Relaxed structures: Ge3SiO8

Biaxial strain was applied to Ge3SiO8 in the (001) plane. Positive strain is tensile. Indices refer to the conventional cell of the ordered crystal (Cmmm). On the tetragonal axes of the simpler crystal in which Si and Ge aren't told apart, (001) is of the type {001}. The atoms and the rest of the lattice relaxed, so that the only stress is the imposed one.

Ge3SiO8 (Cmmm), relaxed in PBEsol (VASP):
{"group": "Cmmm", "cell": {"a": 6.162, "b": 6.185, "c": 5.677}, "sites": [["Ge", "2d", 0, 0, 0.5], ["Ge", "4l", 0, 0.5, 0.2457], ["O", "4g", 0.203, 0.5, 0], ["O", "4h", 0.1937, 0.5, 0.5], ["O", "8n", 0, 0.1896, 0.2383], ["Si", "2a", 0, 0, 0]]}

Ge3SiO8 (Cmmm), +1% biaxial strain in the (001) plane, relaxed in PBEsol (VASP):
{"group": "Cmmm", "cell": {"a": 6.224, "b": 6.247, "c": 5.644}, "sites": [["Ge", "2d", 0, 0, 0.5], ["Ge", "4l", 0, 0.5, 0.2459], ["O", "4g", 0.2019, 0.5, 0], ["O", "4h", 0.1931, 0.5, 0.5], ["O", "8n", 0, 0.1887, 0.2382], ["Si", "2a", 0, 0, 0]]}

Ge3SiO8 (Cmmm), +2% biaxial strain in the (001) plane, relaxed in PBEsol (VASP):
{"group": "Cmmm", "cell": {"a": 6.286, "b": 6.309, "c": 5.614}, "sites": [["Ge", "2d", 0, 0, 0.5], ["Ge", "4l", 0, 0.5, 0.2461], ["O", "4g", 0.2008, 0.5, 0], ["O", "4h", 0.1924, 0.5, 0.5], ["O", "8n", 0, 0.1876, 0.2381], ["Si", "2a", 0, 0, 0]]}

Ge3SiO8 (Cmmm), +3% biaxial strain in the (001) plane, relaxed in PBEsol (VASP):
{"group": "Cmmm", "cell": {"a": 6.347, "b": 6.371, "c": 5.586}, "sites": [["Ge", "2d", 0, 0, 0.5], ["Ge", "4l", 0, 0.5, 0.2463], ["O", "4g", 0.1994, 0.5, 0], ["O", "4h", 0.1915, 0.5, 0.5], ["O", "8n", 0, 0.1864, 0.238], ["Si", "2a", 0, 0, 0]]}

Ge3SiO8 (Cmmm), +3% biaxial strain in the (001) plane, other dimensions held, relaxed in PBEsol (VASP):
{"group": "Cmmm", "cell": {"a": 6.347, "b": 6.371, "c": 5.677}, "sites": [["Ge", "2d", 0, 0, 0.5], ["Ge", "4l", 0, 0.5, 0.2461], ["O", "4g", 0.1992, 0.5, 0], ["O", "4h", 0.1912, 0.5, 0.5], ["O", "8n", 0, 0.1862, 0.238], ["Si", "2a", 0, 0, 0]]}
